Crystal record: Zr2PtNiSi2 (P21/m)

This crystal was built from Ti2PtNiSi2 (P21/m; itself made from TiPtSi by substitution) by replacing Ti by Zr.

VASP relaxed the cell in PBEsol, with PBE PAW potentials (Si, Ni, Zr_sv, Pt), a 450 eV cutoff, Gaussian smearing of 0.1 eV. A copy was also relaxed with the machine-learned potential MACE-MPA-0.

Computing times, on virtual CPUs of a shared server
Method | k-points | One run
PBEsol (VASP) | 5×9×5 | 2.6 min on 4 CPUs
MACE-MPA-0 | n/a | under 1 s on 1 CPU
One run is the wall time to compute the 12-atom cell from scratch, at fixed geometry with those k-points, plus any analysis of its bands, orbitals and charges, which differs between methods.

The density of states is a broadened average over interpolated bands, and can be 20% or more from the value at the Fermi level itself. The properties listed below are for a state with no moment on Ni.

The crystal is monoclinic (P21/m). Its primitive cell in extended XYZ format, in Å:
12
Lattice="6.5082 0 0.0438 0 3.837 0 0.0516 0 7.3744" pbc="T T T"
Si 1.843 0.959 4.485
Si 4.998 0.959 6.437
Si 4.717 2.878 2.933
Si 1.562 2.878 0.981
Zr 0.127 0.959 2.373
Zr 3.421 0.959 1.388
Zr 6.433 2.878 5.045
Zr 3.139 2.878 6.03
Ni 4.193 0.959 4.149
Ni 2.367 2.878 3.269
Pt 1.01 0.959 6.901
Pt 5.55 2.878 0.517

Property | Method and value
Formation energy (eV/atom) | PBEsol gives −1.110, MACE-MPA-0 gives −1.036
Volume per atom (Å³) | PBEsol gives 15.35, MACE-MPA-0 gives 15.89
Bulk modulus (GPa) | MACE-MPA-0 gives 169
Density of states within 0.4 eV of E_F (states/eV per atom) | PBEsol gives 0.41

It has no band gap in PBEsol, and the states at the Fermi level are mainly Zr d and Ni d.

At 0 K, MACE-MPA-0 finds no imaginary vibration in a supercell of 48 atoms.